Relaxed structures: YMoN3

The amount of S in YMoN3 was varied, by putting it in place of one N atom (3-fold site) in cells of 20 and 10 atoms. In each cell the atoms and the lattice relaxed.

YMoN3 (Cmcm), relaxed in optPBE-vdW (VASP):
{"group": "Cmcm", "cell": {"a": 3.46, "b": 13.171, "c": 6.051}, "sites": [["Mo", "4c", 0, 0.4287, 0.75], ["N", "4c", 0, 0.0032, 0.25], ["N", "8f", 0, 0.3399, 0.5183], ["Y", "4c", 0, 0.1843, 0.75]]}

S substituting for N (3-fold site) in YMoN3 (Cmcm), 8.33% S, relaxed in r2SCAN (our DFT code):
20
Lattice="-1.7544 -6.8194 0 7.0694 -0.012 0 3.5347 -0.006 5.9783" pbc="T T T"
N -0.024 -4.562 0.102
N 3.571 -4.627 0.099
N 1.764 -6.629 1.451
N 5.299 -6.635 1.538
Mo -0.001 -5.755 1.483
Mo 3.534 -5.761 1.507
Y 3.546 -2.535 1.538
Y 7.081 -2.541 1.451
N 3.511 -4.568 2.888
N 7.106 -4.633 2.89
N 5.375 -2.345 3.064
N 1.714 -2.184 3.063
S 1.844 -6.819 4.484
Y 5.301 -4.455 4.484
Y 1.775 -4.13 4.484
Mo 5.495 -1.243 4.484
Mo 8.655 -1.078 4.484
N 7.037 -0.152 4.484
N 5.375 -2.345 5.903
N 8.784 -2.196 5.905

S substituting for N (3-fold site) in YMoN3 (Cmcm), 8.33% S, relaxed in PBEsol (our DFT code):
20
Lattice="-1.743 -6.7447 0 7.0356 -0.015 0 3.5178 -0.0075 5.919" pbc="T T T"
N 3.559 -4.578 0.093
N -0.029 -4.512 0.093
N 1.756 -6.588 1.44
Y 7.05 -2.533 1.436
N 5.274 -6.595 1.519
Mo -0.003 -5.717 1.465
Mo 3.515 -5.725 1.495
Y 3.533 -2.525 1.523
N 7.077 -4.586 2.867
N 3.489 -4.519 2.866
N 5.353 -2.338 3.03
N 1.709 -2.154 3.026
S 1.85 -6.726 4.439
Y 5.276 -4.385 4.439
Y 1.762 -4.063 4.439
Mo 5.478 -1.217 4.439
Mo 8.614 -1.038 4.439
N 7.001 -0.11 4.439
N 5.353 -2.338 5.848
N 8.744 -2.169 5.853

S substituting for N (3-fold site) in YMoN3 (Cmcm), 8.33% S, relaxed in optPBE-vdW (VASP):
20
Lattice="-1.7677 -6.8485 0 7.1168 -0.0106 0 3.5584 -0.0053 6.0121" pbc="T T T"
N -0.026 -4.58 0.098
N 3.595 -4.646 0.095
N 1.777 -6.672 1.463
N 5.336 -6.677 1.543
Mo -0.001 -5.788 1.49
Mo 3.557 -5.794 1.516
Y 7.128 -2.551 1.459
Y 3.57 -2.546 1.547
N 7.154 -4.652 2.911
N 3.533 -4.585 2.908
N 5.411 -2.358 3.078
N 1.726 -2.191 3.076
S 1.854 -6.842 4.509
Y 5.336 -4.464 4.509
Y 1.786 -4.139 4.509
Mo 5.531 -1.242 4.509
Mo 8.709 -1.07 4.509
N 7.079 -0.133 4.509
N 5.411 -2.358 5.94
N 8.843 -2.202 5.942

S substituting for N (3-fold site) in YMoN3 (Cmcm), 8.33% S, relaxed in HSE06 (our DFT code):
20
Lattice="-1.747 -6.8419 0 7.0218 -0.0075 0 3.5109 -0.0037 5.9685" pbc="T T T"
N -0.028 -4.572 0.106
N 3.551 -4.626 0.108
N 1.75 -6.611 1.444
Y 7.032 -2.551 1.45
N 5.261 -6.615 1.54
Mo 3.511 -5.752 1.503
Mo 0.001 -5.748 1.481
Y 3.521 -2.547 1.535
N 3.483 -4.576 2.878
N 7.062 -4.629 2.876
N 1.71 -2.186 3.049
N 5.332 -2.358 3.064
S 1.82 -6.832 4.476
Y 5.263 -4.504 4.476
Y 1.762 -4.14 4.476
Mo 5.443 -1.278 4.476
Mo 8.587 -1.105 4.476
N 6.982 -0.193 4.476
N 5.332 -2.358 5.889
N 8.732 -2.193 5.903

S substituting for N (3-fold site) in YMoN3 (Cmcm), 16.7% S, relaxed in r2SCAN (our DFT code):
10
Lattice="3.3994 0 0 0 0 5.9618 1.6997 -7.8257 0" pbc="T T T"
N 3.399 -5.166 0.106
N 1.7 -7.234 1.49
Mo 3.399 -6.363 1.49
Y 3.399 -3.216 1.49
N 3.399 -5.166 2.875
N 1.7 -2.75 3.05
S 1.7 -7.814 4.471
Y 1.7 -4.843 4.471
Mo 1.7 -1.653 4.471
N 1.7 -2.75 5.893

S substituting for N (3-fold site) in YMoN3 (Cmcm), 16.7% S, relaxed in PBEsol (our DFT code):
10
Lattice="3.372 0 0 0 0 5.9161 1.686 -7.7433 0" pbc="T T T"
N 3.372 -5.114 0.101
N 1.686 -7.201 1.479
Mo 3.372 -6.318 1.479
Y 3.372 -3.193 1.479
N 3.372 -5.114 2.857
N 1.686 -2.723 3.023
S 1.686 -7.695 4.437
Y 1.686 -4.764 4.437
Mo 1.686 -1.614 4.437
N 1.686 -2.723 5.851

S substituting for N (3-fold site) in YMoN3 (Cmcm), 16.7% S, relaxed in optPBE-vdW (VASP):
10
Lattice="3.4187 0 0 0 0 6.0017 1.7093 -7.8311 0" pbc="T T T"
N 3.419 -5.175 0.104
N 1.709 -7.274 1.5
Mo 3.419 -6.386 1.5
Y 3.419 -3.218 1.5
N 3.419 -5.175 2.897
N 1.709 -2.746 3.066
S 1.709 -7.793 4.501
Y 1.709 -4.836 4.501
Mo 1.709 -1.638 4.501
N 1.709 -2.746 5.936

S substituting for N (3-fold site) in YMoN3 (Cmcm), 16.7% S, relaxed in HSE06 (our DFT code):
10
Lattice="3.3854 0 0 0 0 5.9299 1.6927 -7.9067 0" pbc="T T T"
N 3.385 -5.205 0.107
N 1.693 -7.243 1.482
Mo 3.385 -6.391 1.482
Y 3.385 -3.266 1.482
N 3.385 -5.205 2.858
N 1.693 -2.794 3.038
Y 1.693 -4.893 4.447
Mo 1.693 -1.706 4.447
S 3.385 -0.038 4.447
N 1.693 -2.794 5.857
